Relaxed structures: Y3BiO6

In Y3BiO6, one Bi atom in 4 (site 2 of 2) was replaced by Ge or As. All runs used one cell of 40 atoms, in which the atoms and the lattice relaxed.

Y3BiO6 (R-3), relaxed in HSE06:
{"group": "R-3", "cell": {"a": 9.663, "c": 11.461}, "sites": [["Bi", "3a", 0, 0, 0], ["Bi", "3b", 0, 0, 0.5], ["O", "18f", 0.0237, 0.7985, 0.4017], ["O", "18f", 0.028, 0.8389, 0.8626], ["Y", "18f", 0.0385, 0.7738, 0.2102]]}

Y3BiO6 (R-3), relaxed in r2SCAN+rVV10:
{"group": "R-3", "cell": {"a": 9.658, "c": 11.453}, "sites": [["Bi", "3a", 0, 0, 0], ["Bi", "3b", 0, 0, 0.5], ["O", "18f", 0.0224, 0.7974, 0.4016], ["O", "18f", 0.028, 0.8388, 0.8621], ["Y", "18f", 0.0385, 0.7737, 0.2102]]}

Ge substituting for Bi (site 2 of 2) in Y3BiO6 (R-3), 1 in 4, spin-polarized, relaxed in HSE06:
{"group": "R-3", "cell": {"a": 9.548, "c": 22.912}, "sites": [["Bi", "3a", 0, 0, 0], ["Bi", "6c", 0, 0, 0.2462], ["Ge", "3b", 0, 0, 0.5], ["O", "18f", 0.0204, 0.8184, 0.5479], ["O", "18f", 0.0251, 0.8361, 0.8222], ["O", "18f", 0.026, 0.7967, 0.0489], ["O", "18f", 0.0286, 0.8382, 0.3154], ["Y", "18f", 0.0378, 0.7784, 0.644], ["Y", "18f", 0.0435, 0.7687, 0.1439]]}

Ge substituting for Bi (site 2 of 2) in Y3BiO6 (R-3), 1 in 4, spin-polarized, relaxed in PBEsol:
{"group": "R-3", "cell": {"a": 9.52, "c": 22.828}, "sites": [["Bi", "3a", 0, 0, 0], ["Bi", "6c", 0, 0, 0.2462], ["Ge", "3b", 0, 0, 0.5], ["O", "18f", 0.0199, 0.8176, 0.5478], ["O", "18f", 0.0252, 0.7949, 0.0488], ["O", "18f", 0.0255, 0.8363, 0.823], ["O", "18f", 0.0288, 0.8382, 0.3158], ["Y", "18f", 0.0378, 0.7783, 0.6439], ["Y", "18f", 0.0432, 0.7685, 0.1439]]}

Ge substituting for Bi (site 2 of 2) in Y3BiO6 (R-3), 1 in 4, spin-polarized, relaxed in r2SCAN:
{"group": "R-3", "cell": {"a": 9.572, "c": 22.937}, "sites": [["Bi", "3a", 0, 0, 0], ["Bi", "6c", 0, 0, 0.2461], ["Ge", "3b", 0, 0, 0.5], ["O", "18f", 0.0195, 0.8181, 0.548], ["O", "18f", 0.0252, 0.7957, 0.0489], ["O", "18f", 0.0252, 0.8362, 0.8227], ["O", "18f", 0.0287, 0.8382, 0.3154], ["Y", "18f", 0.0377, 0.7784, 0.644], ["Y", "18f", 0.0434, 0.7684, 0.144]]}

Ge substituting for Bi (site 2 of 2) in Y3BiO6 (R-3), 1 in 4, spin-polarized, relaxed in r2SCAN+rVV10:
{"group": "R-3", "cell": {"a": 9.543, "c": 22.879}, "sites": [["Bi", "3a", 0, 0, 0], ["Bi", "6c", 0, 0, 0.2461], ["Ge", "3b", 0, 0, 0.5], ["O", "18f", 0.0186, 0.8182, 0.548], ["O", "18f", 0.0244, 0.795, 0.0488], ["O", "18f", 0.0253, 0.8364, 0.823], ["O", "18f", 0.0287, 0.8383, 0.3153], ["Y", "18f", 0.0378, 0.7785, 0.6439], ["Y", "18f", 0.0433, 0.7682, 0.1439]]}

As substituting for Bi (site 2 of 2) in Y3BiO6 (R-3), 1 in 4, relaxed in PBEsol:
40
Lattice="0.0099 5.4967 7.6342 4.7856 2.7441 -7.6249 -4.8044 2.7435 -7.6369" pbc="T T T"
O 1.807 5.277 -10.548
As 0.283 5.434 -9.457
O 1.114 6.832 -8.501
O 0.839 3.931 -8.439
O -2.249 5.617 -8.35
Y 1.46 7.33 -6.284
O 0.684 9.455 -6.262
Y 0.868 3.367 -6.168
Y -2.372 5.784 -6.211
O 3.083 3.01 -6.08
O -3.747 4.056 -5.851
O -0.609 7.055 -5.603
O 1.65 5.294 -5.3
Y -1.424 9.125 -5.295
Y -2.472 2.411 -5.185
O -1.033 4.168 -5.163
Y 3.876 4.926 -5.14
O 2.601 8.404 -4.561
Bi -0.014 5.627 -3.767
O -1.195 9.145 -3.137
O 3.906 4.721 -3
Y 1.574 1.86 -2.48
O 0.664 3.978 -2.4
Y -3.946 6.034 -2.402
Y 2.431 8.493 -2.391
O -1.734 5.69 -2.118
O 1.046 6.832 -1.982
O -0.621 1.557 -1.851
O -3.148 8.006 -1.584
Y -1.379 3.584 -1.439
Y 2.385 5.084 -1.374
O 3.783 6.918 -1.395
Y -0.952 7.726 -1.396
Bi 0.032 0.136 -0.029
O -1.194 3.758 0.731
O 1.983 5.275 0.829
O -0.88 7.507 0.809
Bi 0.032 5.513 1.899
O 1.219 7.161 2.953
O 0.846 3.723 3.071

As substituting for Bi (site 2 of 2) in Y3BiO6 (R-3), 1 in 4, relaxed in r2SCAN+rVV10:
40
Lattice="0.0165 5.4982 7.6522 4.806 2.7444 -7.6384 -4.8271 2.7374 -7.6541" pbc="T T T"
O 1.799 5.266 -10.55
As 0.33 5.425 -9.456
O 1.131 6.81 -8.537
O 0.867 3.968 -8.442
O -2.356 5.58 -8.339
Y 1.485 7.329 -6.318
O 0.71 9.478 -6.335
Y 0.869 3.369 -6.168
Y -2.396 5.766 -6.202
O 3.098 3.008 -6.101
O -3.76 4.039 -5.777
O -0.598 7.04 -5.709
O 1.649 5.296 -5.299
Y -1.414 9.109 -5.346
Y -2.476 2.395 -5.176
O -1.024 4.177 -5.098
Y 3.886 4.931 -5.144
O 2.566 8.372 -4.551
Bi 0.003 5.662 -3.785
O -1.206 9.075 -3.188
O 3.888 4.791 -3.004
Y 1.594 1.85 -2.514
O 0.683 4.003 -2.478
Y -3.968 6.037 -2.389
Y 2.454 8.471 -2.378
O -1.741 5.68 -2.121
O -0.607 1.546 -1.947
O 1.066 6.823 -1.909
O -3.165 7.998 -1.568
Y -1.348 3.574 -1.473
Y 2.392 5.073 -1.357
Y -0.958 7.715 -1.396
O 3.819 6.932 -1.3
Bi 0.055 0.177 -0.025
O -1.178 3.724 0.705
O 1.952 5.269 0.849
O -0.892 7.549 0.814
Bi 0.047 5.51 1.907
O 1.227 7.136 2.935
O 0.848 3.773 3.091
